Hexagonal VW3S2Se6 from first principles

This crystal was built from TaW3S2Se6 (P-6m2; itself made from WSe2 by substitution) by replacing Ta by V.

rev-vdW-DF2: plane-wave DFT (VASP), gave the structure
r2SCAN+D3(BJ): meta-GGA DFT (GPAW), at the rev-vdW-DF2 geometry
v2-sregTM: meta-GGA DFT (VASP), at the rev-vdW-DF2 geometry

Computing times, on virtual CPUs of a shared Intel Xeon server
Method | k-points | One run
rev-vdW-DF2 (VASP) | 12×12×2 | not given
r2SCAN+D3(BJ) (GPAW) | 12×12×2 | 8.6 min on 8 CPUs
v2-sregTM (VASP) | 12×12×2 | not given
HSE06+D3(BJ) (VASP) | 12×12×2 | not given
PBEsol+DMFT (w2dynamics) | 12×12×2 | not given
One run is the wall time to compute the 12-atom cell from scratch, at fixed geometry with those k-points, plus any analysis of its bands, orbitals and charges, which differs between methods. HSE06+D3(BJ) (VASP) takes its exact exchange from every second k-point along each axis. DMFT's k-points and times are for primitive cells, which can have fewer atoms, and one run covers its bands and all the iterations of its loop.

Spin-orbit coupling is left out of the properties listed below, though the crystal holds W. The formation energy's elemental references include the S8 molecule. v2-sregTM is a simplified and regularised form of Tao and Mo's meta-GGA. v2-sregTM typically makes a semiconductor's gap 0.9 eV too narrow. The spins were started parallel, and another order may lie lower.

Band gap (eV): rev-vdW-DF2 gives 0.00, r2SCAN+D3(BJ) gives 0.23, v2-sregTM gives 0.00
Formation energy (eV/atom): rev-vdW-DF2 gives −0.688
Spin moment per atom (μB): rev-vdW-DF2 gives 0.07, r2SCAN+D3(BJ) gives 0.08, v2-sregTM gives 0.08
Volume per atom (Å³): rev-vdW-DF2 gives 19.79

It has no band gap in rev-vdW-DF2, and the states at the Fermi level are mainly V d. Dynamical mean-field theory (PBEsol+DMFT in w2dynamics; U = 4.9 eV and J = 0.64 eV on V d; a static U of 3 eV on S p and 3 eV on Se p) describes the paramagnet at 600 K. Such results depend on U and J, and some true Mott insulators stay metals. The paramagnet is a metal whose quasiparticles are damped, so its mass enhancement is rough. It has a mass enhancement of 1.5 and no large unscreened d moment.

The crystal is hexagonal (P-6m2). Its primitive cell in fractional coordinates:
a, b, c = 3.269, 3.269, 25.664 Å; α, β, γ = 90°, 90°, 120°
S 0.6667 0.3333 0.8164
S 0.6667 0.3333 0.1836
Se 0.3333 0.6667 0.0627
Se 0.3333 0.6667 0.9373
Se 0.6667 0.3333 0.6902
Se 0.3333 0.6667 0.5662
Se 0.6667 0.3333 0.3098
Se 0.3333 0.6667 0.4338
V 0.6667 0.3333 0
W 0.3333 0.6667 0.7568
W 0.6667 0.3333 0.5
W 0.3333 0.6667 0.2432